Relaxed structures: SrCuP

Films of SrCuP with (11-20) faces were cut to different thicknesses. Each has the bulk's composition, and bare surfaces. Indices refer to the conventional cell of the ordered crystal (P63/mmc). The in-plane lattice was held at the bulk's, and all atoms relaxed.

SrCuP (P63/mmc), relaxed in PBE (GPAW):
{"group": "P6_3/mmc", "cell": {"a": 4.14, "c": 8.557}, "sites": [["Cu", "2d", "1/3", "2/3", 0.75], ["P", "2c", "1/3", "2/3", 0.25], ["Sr", "2a", 0, 0, 0]]}

The (11-20) surface of SrCuP (P63/mmc), 4.1 Å film, relaxed in PBE (GPAW):
12
Lattice="8.5562 0 0 0 7.1702 0 0 0 15.0698" pbc="T T F"
Sr 0 3.585 6.495
Sr 4.278 3.585 6.495
P 6.417 1.315 6.602
P 2.139 5.855 6.602
Cu 2.139 0.906 6.706
Cu 6.417 6.265 6.706
Cu 6.417 2.68 8.364
Cu 2.139 4.491 8.364
P 2.139 2.27 8.467
P 6.417 4.901 8.467
Sr 0 0 8.575
Sr 4.278 0 8.575

The (11-20) surface of SrCuP (P63/mmc), 6.2 Å film, relaxed in PBE (GPAW):
18
Lattice="8.5562 0 0 0 7.1702 0 0 0 17.1396" pbc="T T F"
P 6.417 1.372 6.451
Sr 0 3.585 6.474
Sr 4.278 3.585 6.474
P 2.139 5.798 6.451
Cu 2.139 0.86 6.826
Cu 6.417 6.311 6.826
Sr 0 0 8.57
Sr 4.278 0 8.57
Cu 6.417 2.345 8.57
P 2.139 2.459 8.57
P 6.417 4.711 8.57
Cu 2.139 4.825 8.57
Cu 2.139 0.86 10.314
Cu 6.417 6.311 10.314
P 6.417 1.372 10.689
Sr 0 3.585 10.665
Sr 4.278 3.585 10.665
P 2.139 5.798 10.689

The (11-20) surface of SrCuP (P63/mmc), 8.3 Å film, relaxed in PBE (GPAW):
24
Lattice="8.5562 0 0 0 7.1702 0 0 0 19.2093" pbc="T T F"
P 6.417 1.354 6.55
Sr 0 3.585 6.473
Sr 4.278 3.585 6.473
P 2.139 5.816 6.55
Cu 2.139 0.881 6.787
Cu 6.417 6.289 6.787
P 2.139 2.415 8.499
P 6.417 4.755 8.499
Sr 0 0 8.597
Sr 4.278 0 8.597
Cu 6.417 2.387 8.622
Cu 2.139 4.783 8.622
Cu 2.139 1.198 10.588
Sr 0 3.585 10.612
Sr 4.278 3.585 10.612
Cu 6.417 5.972 10.588
P 6.417 1.17 10.71
P 2.139 6 10.71
Cu 6.417 2.704 12.422
Cu 2.139 4.466 12.422
Sr 0 0 12.736
Sr 4.278 0 12.736
P 2.139 2.231 12.66
P 6.417 4.94 12.66
